Relaxed structures: Ti2CoPt2CuAl2

Shear strain was applied to Ti2CoPt2CuAl2 between [001] and [100]. The strain is the decrease of the right angle between them, in hundredths of a radian. Indices refer to the conventional cell of the ordered crystal (P-4m2). On the cubic axes of the simpler crystal in which Co and Cu aren't told apart, [001] is of the type <100> and [100] is of the type <110>. Only the atoms relaxed in the strained cells.

Ti2CoPt2CuAl2 (P-4m2), +1.5% shear strain between [001] and [100], spin-polarized, not the ground state, relaxed in PBEsol (GPAW):
{"group": "Pm", "cell": {"a": 4.283, "b": 4.283, "c": 6.077, "beta": 90.86}, "sites": [["Al", "1a", 0.502, 0, 0.75], ["Al", "1b", 0.0007, 0.5, 0.2499], ["Co", "1a", 0.9992, 0, 0], ["Cu", "1b", 0.4957, 0.5, 0.5002], ["Pt", "1a", 0.0021, 0, 0.4999], ["Pt", "1b", 0.501, 0.5, 0], ["Ti", "1a", 0.4999, 0, 0.2467], ["Ti", "1b", 0.9993, 0.5, 0.7533]]}

Ti2CoPt2CuAl2 (P-4m2), +3% shear strain between [001] and [100], spin-polarized, not the ground state, relaxed in PBEsol (GPAW):
{"group": "Pm", "cell": {"a": 4.284, "b": 4.283, "c": 6.077, "beta": 91.72}, "sites": [["Al", "1a", 0.5042, 0, 0.75], ["Al", "1b", 0.001, 0.5, 0.2496], ["Co", "1a", 0.9993, 0, 0.0001], ["Cu", "1b", 0.4908, 0.5, 0.501], ["Pt", "1a", 0.0047, 0, 0.4997], ["Pt", "1b", 0.5015, 0.5, 0.9998], ["Ti", "1a", 0.5003, 0, 0.2467], ["Ti", "1b", 0.9982, 0.5, 0.753]]}

Ti2CoPt2CuAl2 (P-4m2), +4.5% shear strain between [001] and [100], spin-polarized, not the ground state, relaxed in PBEsol (GPAW):
{"group": "Pm", "cell": {"a": 4.284, "b": 4.283, "c": 6.078, "beta": 92.58}, "sites": [["Al", "1a", 0.5063, 0, 0.75], ["Al", "1b", 0.0017, 0.5, 0.2491], ["Co", "1a", 0.9988, 0, 0.0003], ["Cu", "1b", 0.486, 0.5, 0.5023], ["Pt", "1a", 0.0072, 0, 0.4992], ["Pt", "1b", 0.5023, 0.5, 0.9995], ["Ti", "1a", 0.5005, 0, 0.2468], ["Ti", "1b", 0.9973, 0.5, 0.7527]]}
